Zn2Hg2Se2STe (Pm)

This crystal was derived from Cd4Se3Te (Pm; itself made from CdSe by substitution) by replacing 33.3% of the Se by S in an ordered pattern, then replacing Cd by Hg, then replacing 50% of the Hg by Zn in an ordered pattern.

Our DFT code relaxed the cell in r2SCAN, with our DFT code's soft PAW datasets, plane waves to 500 eV, Gaussian smearing of 0.02 eV. A copy was also relaxed with the hybrid HSE06 (our DFT code) and PBEsol (our DFT code).

Computing times, on virtual CPUs of a shared AMD EPYC server
Method | k-points | One run
r2SCAN (our DFT code) | 3×5×3 | 51 s on 1 CPU
r2SCAN (GPAW) | 3×5×3 | not given
PBEsol (our DFT code) | 3×5×3 | 29 s on 1 CPU
r2SCAN+D4 (VASP) | 3×5×3 | not given
HLE17 (VASP) | 3×5×3 | not given
PBE0 (our DFT code) | 3×4×3 | 70 s on 2 CPUs
HSE06 (our DFT code) | 3×4×3 | 68 s on 2 CPUs
One run is the wall time to compute the 8-atom cell from scratch, at fixed geometry with those k-points, plus any analysis of its bands, orbitals and charges, which differs between methods. Semilocal runs correct the energies, forces and stresses of PBE0 (our DFT code) and HSE06 (our DFT code) for a coarse k-mesh, and a single run's time leaves them out.

Spin-orbit coupling is left out of the properties listed below, though the crystal holds Hg and Te. The formation energy's elemental references include the S8 molecule. The HSE06 k-mesh is coarse, which can put its gap about 0.1 eV off.

Band gap (eV): r2SCAN gives 0.21, HSE06 gives 0.70, PBEsol gives 0.00
Formation energy (eV/atom): r2SCAN gives −0.481, HSE06 gives −0.524, PBEsol gives −0.374
Volume per atom (Å³): r2SCAN gives 26.44, HSE06 gives 26.65, PBEsol gives 25.86
Bulk modulus (GPa): PBEsol gives 55
Harmonic-mean electron mass (m_e): HSE06 gives 0.081

The r2SCAN gap is so narrow that the bands may be crossed or inverted. PBE0 typically makes a semiconductor's gap 0.5 eV too wide. The hybrid PBE0 in our DFT code disagrees on the band gap, giving 1.32 eV.

At 0 K, r2SCAN finds no imaginary vibration at the zone centre. Its r2SCAN energy of mixing from Hg4Se2STe and Zn4Se2STe in the Pm structure is +8 meV/atom.

The crystal is monoclinic (Pm). Its primitive cell in POSCAR format:
Zn2Hg2Se2STe
1.0
6.9165 0 -0.0338
0 4.1825 0
-0.0358 0 7.3121
S Se Hg Zn Te
1 2 2 2 1
Direct
0.1026 0 0.8111
0.6453 0.5 0.6562
0.1447 0.5 0.3591
0.4732 0 0.8144
0.0152 0 0.1596
0.0046 0.5 0.67
0.4983 0.5 0.3551
0.6125 0 0.1744